Relaxed structures: HfNb2CN2

In HfNb2CN2, one C atom in 5 was replaced by F or P. All runs used one cell of 30 atoms, in which the atoms and the lattice relaxed.

HfNb2CN2 (I4mm), relaxed in HISS:
{"group": "I4mm", "cell": {"a": 3.127, "c": 13.581}, "sites": [["C", "2a", 0, 0, 0.0029], ["Hf", "2a", 0, 0, 0.1629], ["N", "2a", 0, 0, 0.3292], ["N", "2a", 0, 0, 0.6694], ["Nb", "2a", 0, 0, 0.4909], ["Nb", "2a", 0, 0, 0.8448]]}

HfNb2CN2 (I4mm), relaxed in HSE06:
{"group": "I4mm", "cell": {"a": 3.136, "c": 13.605}, "sites": [["C", "2a", 0, 0, 0.0027], ["Hf", "2a", 0, 0, 0.163], ["N", "2a", 0, 0, 0.3295], ["N", "2a", 0, 0, 0.6691], ["Nb", "2a", 0, 0, 0.4912], ["Nb", "2a", 0, 0, 0.8444]]}

F substituting for C in HfNb2CN2 (I4mm), 1 in 5, relaxed in r2SCAN:
{"group": "I4", "cell": {"a": 7.056, "c": 13.839}, "sites": [["C", "8c", 0.1049, 0.3021, 0.4984], ["F", "2a", 0, 0, 0.9604], ["Hf", "2a", 0, 0, 0.8094], ["Hf", "8c", 0.1039, 0.3019, 0.3379], ["N", "2a", 0, 0, 0.3322], ["N", "2a", 0, 0, 0.6605], ["N", "8c", 0.1008, 0.2988, 0.8313], ["N", "8c", 0.1091, 0.3029, 0.1744], ["Nb", "2a", 0, 0, 0.1685], ["Nb", "2a", 0, 0, 0.5092], ["Nb", "8c", 0.1068, 0.3151, 0.6575], ["Nb", "8c", 0.1094, 0.3162, 0.0155]]}

F substituting for C in HfNb2CN2 (I4mm), 1 in 5, relaxed in PBEsol:
{"group": "I4", "cell": {"a": 7.04, "c": 13.564}, "sites": [["C", "8c", 0.106, 0.3013, 0.4998], ["F", "2a", 0, 0, 0.9714], ["Hf", "2a", 0, 0, 0.8125], ["Hf", "8c", 0.1028, 0.3021, 0.3359], ["N", "2a", 0, 0, 0.335], ["N", "2a", 0, 0, 0.6608], ["N", "8c", 0.1004, 0.2976, 0.8336], ["N", "8c", 0.1103, 0.2982, 0.1705], ["Nb", "2a", 0, 0, 0.1747], ["Nb", "2a", 0, 0, 0.506], ["Nb", "8c", 0.1024, 0.3164, 0.66], ["Nb", "8c", 0.1106, 0.3204, 0.0102]]}

F substituting for C in HfNb2CN2 (I4mm), 1 in 5, relaxed in HSE06:
{"group": "I4", "cell": {"a": 7.029, "c": 13.789}, "sites": [["C", "8c", 0.1051, 0.3025, 0.499], ["F", "2a", 0, 0, 0.9596], ["Hf", "2a", 0, 0, 0.8093], ["Hf", "8c", 0.1039, 0.302, 0.3376], ["N", "2a", 0, 0, 0.3328], ["N", "2a", 0, 0, 0.6598], ["N", "8c", 0.1012, 0.2991, 0.8309], ["N", "8c", 0.1084, 0.3053, 0.1738], ["Nb", "2a", 0, 0, 0.169], ["Nb", "2a", 0, 0, 0.509], ["Nb", "8c", 0.1092, 0.3139, 0.6576], ["Nb", "8c", 0.1101, 0.3169, 0.0162]]}

P substituting for C in HfNb2CN2 (I4mm), 1 in 5, relaxed in r2SCAN:
{"group": "I4", "cell": {"a": 7.127, "c": 13.816}, "sites": [["C", "8c", 0.1091, 0.2975, 0.4974], ["Hf", "2a", 0, 0, 0.8115], ["Hf", "8c", 0.1031, 0.3011, 0.3367], ["N", "2a", 0, 0, 0.3322], ["N", "2a", 0, 0, 0.6609], ["N", "8c", 0.1004, 0.303, 0.8282], ["N", "8c", 0.114, 0.2897, 0.1725], ["Nb", "2a", 0, 0, 0.1646], ["Nb", "2a", 0, 0, 0.5112], ["Nb", "8c", 0.0924, 0.3229, 0.658], ["Nb", "8c", 0.1058, 0.3205, 0.0146], ["P", "2a", 0, 0, 0.9901]]}

P substituting for C in HfNb2CN2 (I4mm), 1 in 5, relaxed in PBEsol:
{"group": "I4", "cell": {"a": 7.082, "c": 13.671}, "sites": [["C", "8c", 0.1094, 0.2978, 0.498], ["Hf", "2a", 0, 0, 0.813], ["Hf", "8c", 0.1028, 0.3012, 0.3365], ["N", "2a", 0, 0, 0.3336], ["N", "2a", 0, 0, 0.6604], ["N", "8c", 0.101, 0.3025, 0.8294], ["N", "8c", 0.1105, 0.2955, 0.1713], ["Nb", "2a", 0, 0, 0.1672], ["Nb", "2a", 0, 0, 0.5089], ["Nb", "8c", 0.0973, 0.3162, 0.6587], ["Nb", "8c", 0.1069, 0.3209, 0.0124], ["P", "2a", 0, 0, 0.9916]]}

P substituting for C in HfNb2CN2 (I4mm), 1 in 5, relaxed in HISS:
{"group": "I4", "cell": {"a": 7.078, "c": 13.737}, "sites": [["C", "8c", 0.109, 0.2988, 0.4979], ["Hf", "2a", 0, 0, 0.8106], ["Hf", "8c", 0.1027, 0.3011, 0.3367], ["N", "2a", 0, 0, 0.3319], ["N", "2a", 0, 0, 0.6602], ["N", "8c", 0.1003, 0.3028, 0.8282], ["N", "8c", 0.1149, 0.2866, 0.1725], ["Nb", "2a", 0, 0, 0.1632], ["Nb", "2a", 0, 0, 0.5119], ["Nb", "8c", 0.0898, 0.3249, 0.6579], ["Nb", "8c", 0.107, 0.32, 0.0151], ["P", "2a", 0, 0, 0.9894]]}

P substituting for C in HfNb2CN2 (I4mm), 1 in 5, relaxed in HSE06:
{"group": "I4", "cell": {"a": 7.094, "c": 13.763}, "sites": [["C", "8c", 0.1091, 0.2986, 0.498], ["Hf", "2a", 0, 0, 0.8107], ["Hf", "8c", 0.1028, 0.3012, 0.3366], ["N", "2a", 0, 0, 0.3321], ["N", "2a", 0, 0, 0.66], ["N", "8c", 0.1005, 0.3025, 0.8283], ["N", "8c", 0.1142, 0.2889, 0.1721], ["Nb", "2a", 0, 0, 0.1638], ["Nb", "2a", 0, 0, 0.5115], ["Nb", "8c", 0.0916, 0.3235, 0.6581], ["Nb", "8c", 0.1067, 0.3203, 0.015], ["P", "2a", 0, 0, 0.9894]]}
